Crystal record: BiSbN2F2 (C2/c)

The starting structure is that of BiVO4 (C2/c), with V replaced by Sb and O replaced by equal parts of N and F in one ordered arrangement.

How was it computed?
We optimised the atoms and lattice with plane-wave PBE+D3(BJ), keeping the symmetry. We then ran the hybrid B3LYP on the result. For comparison we relaxed it with the machine-learned potential PET-MAD-S 1.6+D3(BJ).

Computing times, on virtual CPUs of a shared Intel Xeon (Granite Rapids) server
Method | k-points | One run
PBE+D3(BJ) | 5×5×7 | 1.9 min on 1 CPU
r2SCAN+D3(BJ)+SOC | 5×5×7 | 10 min on 2 CPUs
B3LYP | 3×3×4 | 2.5 min on 2 CPUs
PET-MAD-S 1.6+D3(BJ) | n/a | under 1 s on 1 CPU
One run is the wall time to compute the 12-atom cell from scratch, at fixed geometry with those k-points, plus any analysis of its bands, orbitals and charges, which differs between methods.

The B3LYP k-mesh misses a band edge, which was reached by a step of 0.20 eV along the PBE+D3(BJ) bands. Spin-orbit coupling is left out of the properties listed below, though the crystal holds Bi. In PBE+D3(BJ), the conduction edge lies off the points of symmetry and was only roughly located, which at times puts the electron mass 10% or more off.

Where are the atoms?
The crystal is monoclinic, C2/c (No. 15), with a = 7.164 Å, b = 11.755 Å, c = 5.493 Å, β = 129.2°. Its sites are N 8f (0.256, 0.0280, 0.276); F 8f (0.138, 0.2972, 0.181); Sb 4e (0, 0.4330, 1/4); Bi 4e (0, 0.1069, 3/4). Bi has 2 F at 2.63 and 4 N at 2.36 to 2.42 Å; Sb has 2 F at 2.04 and 4 N at 2.07 to 2.15 Å.

What does the calculation predict?
Property | PBE+D3(BJ) | B3LYP | PET-MAD-S 1.6+D3(BJ)
Band gap (eV) | 1.84 | 3.18 | n/a
Formation energy (eV/atom) | −0.715 | n/a | −0.855
Volume per atom (Å³) | 14.94 | n/a | 14.54
Bulk modulus (GPa) | 67 | n/a | 74
Harmonic-mean electron mass (m_e) | 0.897 | n/a | n/a
Shear modulus (GPa) | 37 | n/a | 40

In PBE+D3(BJ) the gap is indirect; the valence edge is mainly N p.

What is known of its stability?
At 0 K, PBE+D3(BJ) finds no imaginary vibration at the zone centre.